Crystal record: Ti2Co2Cu2PbAl (P-4m2)

Ti2Co2Cu2PbAl was derived from Ti2Co2Cu2GaAl (P-4m2) by replacing Ga by Pb.

We optimised the atoms and lattice with plane-wave r2SCAN in VASP, keeping the symmetry. For comparison we relaxed it with PBEsol (VASP) and the machine-learned potential SevenNet-l3i5.

Computing times, on virtual CPUs of a shared Intel Xeon server
Method | k-points | One run
r2SCAN (VASP) | 9×9×7 | not given
r2SCAN (GPAW) | 9×9×7 | 1.9 min on 8 CPUs
PBEsol (VASP) | 9×9×7 | not given
v2-sregTM (VASP) | 9×9×7 | not given
r2SCAN+rVV10 (VASP) | 9×9×7 | not given
SevenNet-l3i5 | n/a | under 1 s on 1 CPU
One run is the wall time to compute the 8-atom cell from scratch, at fixed geometry with those k-points, plus any analysis of its bands, orbitals and charges, which differs between methods.

The properties listed below are for a state with no moment on Co. The density of states is a broadened average over interpolated bands, and can be 20% or more from the value at the Fermi level itself.

Method | Formation energy (eV/atom) | Volume per atom (Å³) | Bulk modulus (GPa) | Density of states at E_F (states/eV per atom)
r2SCAN | −0.159 | 13.83 | n/a | 0.58
PBEsol | −0.218 | 13.63 | n/a | 0.61
SevenNet-l3i5 | −0.247 | 14.02 | 133 | n/a

It has no band gap in r2SCAN, and the states at the Fermi level are mainly Co d and Ti d.

At 0 K, SevenNet-l3i5 finds it unstable, with imaginary vibration in a supercell of 64 atoms (down to 60i cm⁻¹).

The crystal is tetragonal (P-4m2). Its primitive cell in POSCAR format:
Ti2Co2Cu2PbAl
1.0
4.2154 0 0
0 4.2154 0
0 0 6.2277
Al Ti Co Cu Pb
1 2 2 2 1
Direct
0 0 0.5
0 0 0
0.5 0.5 0.5
0 0.5 0.2726
0.5 0 0.7274
0 0.5 0.718
0.5 0 0.282
0.5 0.5 0